Relaxed structures: MgHg2ZnS4

In MgHg2ZnS4, a fraction x of the S atoms was replaced by Te. Every composition used one cell of 8 atoms with 4 of these sites, and the atoms and the lattice relaxed.

MgHg2ZnS4 (I-42m), relaxed in BEEF-vdW (VASP):
{"group": "I-42m", "cell": {"a": 5.809, "c": 11.663}, "sites": [["Hg", "4d", 0, 0.5, 0.25], ["Mg", "2a", 0, 0, 0], ["S", "8i", 0.2435, 0.2435, 0.6118], ["Zn", "2b", 0, 0, 0.5]]}

MgHg2ZnS4 (I-42m), relaxed in LDA (CP2K):
{"group": "I-42m", "cell": {"a": 5.675, "c": 11.183}, "sites": [["Hg", "4d", 0, 0.5, 0.25], ["Mg", "2a", 0, 0, 0], ["S", "8i", 0.2388, 0.2388, 0.6145], ["Zn", "2b", 0, 0, 0.5]]}

MgHg2ZnTeS3 (Cm), relaxed in PBEsol (our DFT code):
{"group": "Cm", "cell": {"a": 8.37, "b": 8.279, "c": 7.111, "beta": 125.54}, "sites": [["Hg", "4b", 0.0082, 0.263, 0.5166], ["Mg", "2a", 0.0148, 0, 0.9778], ["S", "2a", 0.3735, 0, 0.2317], ["S", "4b", 0.3832, 0.2391, 0.771], ["Te", "2a", 0.3554, 0.5, 0.2263], ["Zn", "2a", 0.4735, 0, 0.9889]]}

MgHg2ZnTeS3 (Cm), relaxed in r2SCAN (our DFT code):
{"group": "Cm", "cell": {"a": 8.419, "b": 8.306, "c": 7.188, "beta": 125.39}, "sites": [["Hg", "4b", 0.4912, 0.2369, 0.4839], ["Mg", "2a", 0.4859, 0.5, 0.0203], ["S", "2a", 0.1296, 0.5, 0.7722], ["S", "4b", 0.1153, 0.2595, 0.2275], ["Te", "2a", 0.1445, 0, 0.773], ["Zn", "2a", 0.0271, 0.5, 0.0117]]}

MgHg2ZnTe2S2 (Fmm2), relaxed in PBEsol (our DFT code):
{"group": "Fmm2", "cell": {"a": 8.553, "b": 8.615, "c": 11.887}, "sites": [["Hg", "8b", 0.25, 0.25, 0.2347], ["Mg", "4a", 0, 0, 0.0229], ["S", "8d", 0.2375, 0, 0.6147], ["Te", "8c", 0, 0.2441, 0.383], ["Zn", "4a", 0, 0, 0.5123]]}

MgHg2ZnTe2S2 (Fmm2), relaxed in r2SCAN (our DFT code):
{"group": "Fmm2", "cell": {"a": 8.587, "b": 8.693, "c": 12.009}, "sites": [["Hg", "8b", 0.25, 0.25, 0.2352], ["Mg", "4a", 0, 0, 0.0213], ["S", "8d", 0.2392, 0, 0.614], ["Te", "8c", 0, 0.2441, 0.3838], ["Zn", "4a", 0, 0, 0.5126]]}

MgHg2ZnTe2S2 (Fmm2), relaxed in BEEF-vdW (VASP):
{"group": "Fmm2", "cell": {"a": 8.695, "b": 8.854, "c": 12.314}, "sites": [["Hg", "8b", 0.25, 0.25, 0.2358], ["Mg", "4a", 0, 0, 0.0207], ["S", "8d", 0.2415, 0, 0.6127], ["Te", "8c", 0, 0.2453, 0.3851], ["Zn", "4a", 0, 0, 0.5121]]}

MgHg2ZnTe2S2 (Fmm2), relaxed in LDA (CP2K):
{"group": "Fmm2", "cell": {"a": 8.508, "b": 8.57, "c": 11.801}, "sites": [["Hg", "8b", 0.25, 0.25, 0.2338], ["Mg", "4a", 0, 0, 0.0209], ["S", "8d", 0.2359, 0, 0.6156], ["Te", "8c", 0, 0.2422, 0.3832], ["Zn", "4a", 0, 0, 0.5137]]}

MgHg2ZnTe3S (Cm), relaxed in PBEsol (our DFT code):
{"group": "Cm", "cell": {"a": 8.83, "b": 8.81, "c": 7.518, "beta": 125.43}, "sites": [["Hg", "4b", 0.4923, 0.2384, 0.4859], ["Mg", "2a", 0.0396, 0, 0.0227], ["S", "2a", 0.3809, 0, 0.2374], ["Te", "2a", 0.3517, 0.5, 0.2252], ["Te", "4b", 0.38, 0.242, 0.765], ["Zn", "2a", 0.4832, 0, 0.0128]]}

MgHg2ZnTe3S (Cm), relaxed in r2SCAN (our DFT code):
{"group": "Cm", "cell": {"a": 8.873, "b": 8.877, "c": 7.592, "beta": 125.31}, "sites": [["Hg", "4b", 0.4936, 0.2381, 0.4865], ["Mg", "2a", 0.0373, 0, 0.0214], ["S", "2a", 0.377, 0, 0.2337], ["Te", "2a", 0.3528, 0.5, 0.2266], ["Te", "4b", 0.3814, 0.2424, 0.7662], ["Zn", "2a", 0.4829, 0, 0.013]]}

MgHg2ZnTe4 (I-42m), relaxed in LDA (CP2K):
{"group": "I-42m", "cell": {"a": 6.373, "c": 12.58}, "sites": [["Hg", "4d", 0, 0.5, 0.25], ["Mg", "2a", 0, 0, 0], ["Te", "8i", 0.2386, 0.2386, 0.6184], ["Zn", "2b", 0, 0, 0.5]]}
